Relaxed structures: WMo3N4

In WMo3N4, one N atom in 16 (next to 6 Mo) was replaced by C, O or Cl. All runs used one cell of 32 atoms, in which the atoms and the lattice relaxed.

WMo3N4 (P-6m2), relaxed in LDA (VASP):
{"group": "P-6m2", "cell": {"a": 2.826, "c": 11.286}, "sites": [["Mo", "1a", 0, 0, 0], ["Mo", "2g", 0, 0, 0.2479], ["N", "2h", "1/3", "2/3", 0.1211], ["N", "2i", "2/3", "1/3", 0.3806], ["W", "1b", 0, 0, 0.5]]}

C substituting for N (next to 6 Mo) in WMo3N4 (P-6m2), 1 in 16, relaxed in LDA (VASP):
{"group": "P3m1", "cell": {"a": 5.657, "c": 11.29}, "sites": [["C", "1a", 0, 0, 0.1209], ["Mo", "1b", "1/3", "2/3", 0.0007], ["Mo", "1b", "1/3", "2/3", 0.2485], ["Mo", "1b", "1/3", "2/3", 0.7525], ["Mo", "3d", 0.3298, 0.1649, 0.247], ["Mo", "3d", 0.3333, 0.1667, 0], ["Mo", "3d", 0.3339, 0.1669, 0.7519], ["N", "1a", 0, 0, 0.8787], ["N", "1c", "2/3", "1/3", 0.3826], ["N", "1c", "2/3", "1/3", 0.6199], ["N", "3d", 0.0022, 0.5011, 0.8787], ["N", "3d", 0.1667, 0.3333, 0.6193], ["N", "3d", 0.1667, 0.3334, 0.3803], ["N", "3d", 0.5005, 0.0009, 0.1215], ["W", "1b", "1/3", "2/3", 0.5], ["W", "3d", 0.3335, 0.1667, 0.4999]]}

O substituting for N (next to 6 Mo) in WMo3N4 (P-6m2), 1 in 16, relaxed in LDA (VASP):
{"group": "P3m1", "cell": {"a": 5.653, "c": 11.31}, "sites": [["Mo", "1b", "1/3", "2/3", 0.2475], ["Mo", "1b", "1/3", "2/3", 0.7503], ["Mo", "1b", "1/3", "2/3", 0.9992], ["Mo", "3d", 0.3326, 0.1663, 0.7523], ["Mo", "3d", 0.3387, 0.1694, 0.9982], ["Mo", "3d", 0.3419, 0.171, 0.2515], ["N", "1a", 0, 0, 0.8806], ["N", "1c", "2/3", "1/3", 0.3787], ["N", "1c", "2/3", "1/3", 0.6198], ["N", "3d", 0.1665, 0.333, 0.3804], ["N", "3d", 0.1666, 0.3331, 0.6196], ["N", "3d", 0.5004, 0.0007, 0.8769], ["N", "3d", 0.5005, 0.001, 0.1204], ["O", "1a", 0, 0, 0.1241], ["W", "1b", "1/3", "2/3", 0.4998], ["W", "3d", 0.3328, 0.1664, 0.5006]]}

Cl substituting for N (next to 6 Mo) in WMo3N4 (P-6m2), 1 in 16, relaxed in LDA (VASP):
{"group": "P3m1", "cell": {"a": 5.699, "c": 11.414}, "sites": [["Cl", "1a", 0, 0, 0.1311], ["Mo", "1b", "1/3", "2/3", 0.2485], ["Mo", "1b", "1/3", "2/3", 0.7504], ["Mo", "1b", "1/3", "2/3", 0.9989], ["Mo", "3d", 0.3302, 0.1651, 0.7514], ["Mo", "3d", 0.3485, 0.1742, 0.9921], ["Mo", "3d", 0.3574, 0.1787, 0.2567], ["N", "1a", 0, 0, 0.8768], ["N", "1c", "2/3", "1/3", 0.3881], ["N", "1c", "2/3", "1/3", 0.6208], ["N", "3d", 0.0041, 0.5021, 0.8713], ["N", "3d", 0.1663, 0.3326, 0.6188], ["N", "3d", 0.1675, 0.3351, 0.3826], ["N", "3d", 0.5017, 0.0033, 0.1191], ["W", "1b", "1/3", "2/3", 0.5014], ["W", "3d", 0.3317, 0.1659, 0.5027]]}
